Trigonal LiCu3SSe from first principles

LiCu3SSe was modelled from CsCu3SSe (P3m1) by replacing Cs by Li.

r2SCAN: meta-GGA DFT (our DFT code), gave the structure
HSE06: hybrid DFT (our DFT code), relaxed for itself
PBEsol: plane-wave DFT (our DFT code), relaxed for itself

Computing times, on virtual CPUs of a shared Intel Xeon server
Method | k-points | One run
r2SCAN (our DFT code) | 6×6×4 | 62 s on 1 CPU
PBEsol (our DFT code) | 6×6×4 | 31 s on 1 CPU
r2SCAN+SOC (our DFT code) | 6×6×4 | 2.2 min on 1 CPU
MS0 (VASP) | 6×6×4 | not given
HSE06 (our DFT code) | 4×4×3 | 2.6 min on 1 CPU
One run is the wall time to compute the 6-atom cell from scratch, at fixed geometry with those k-points, plus any analysis of its bands, orbitals and charges, which differs between methods. Semilocal runs correct the energies, forces and stresses of HSE06 (our DFT code) for a coarse k-mesh, and a single run's time leaves them out.

The formation energy's elemental references include the S8 molecule. The HSE06 k-mesh is coarse, which can put its gap about 0.05 eV off.

data_LiCu3SSe
_symmetry_space_group_name_H-M 'P3m1'
_symmetry_Int_Tables_number 156
_cell_length_a 4.973
_cell_length_b 4.973
_cell_length_c 5.757
_cell_angle_alpha 90
_cell_angle_beta 90
_cell_angle_gamma 120
loop_
_atom_site_label
_atom_site_fract_x
_atom_site_fract_y
_atom_site_fract_z
S1 0.6667 0.3333 0.211
Cu1 0.001 0.5005 0.4937
Se1 0.3333 0.6667 0.8094
Li1 0 0 0.9789

Band gap (eV): r2SCAN gives 0.80, HSE06 gives 1.76, PBEsol gives 0.39
Formation energy (eV/atom): r2SCAN gives −0.377, HSE06 gives −0.435, PBEsol gives −0.272
Volume per atom (Å³): r2SCAN gives 20.55, HSE06 gives 21.60, PBEsol gives 19.67
Harmonic-mean electron mass (m_e): r2SCAN gives 0.247, HSE06 gives 0.320, PBEsol gives 0.214
Harmonic-mean hole mass (m_e): r2SCAN gives 0.62, HSE06 gives 0.64, PBEsol gives 0.59
Highest TO phonon at Γ (cm⁻¹): r2SCAN gives 416, HSE06 gives 411, PBEsol gives 421

In r2SCAN the gap is indirect; the conduction edge is mainly Cu p. The hybrid HSE03 in the program VASP has no result, as its relaxation didn't settle in 14 steps.

At 0 K, r2SCAN finds it unstable, with imaginary vibration at the zone centre (down to 100i cm⁻¹).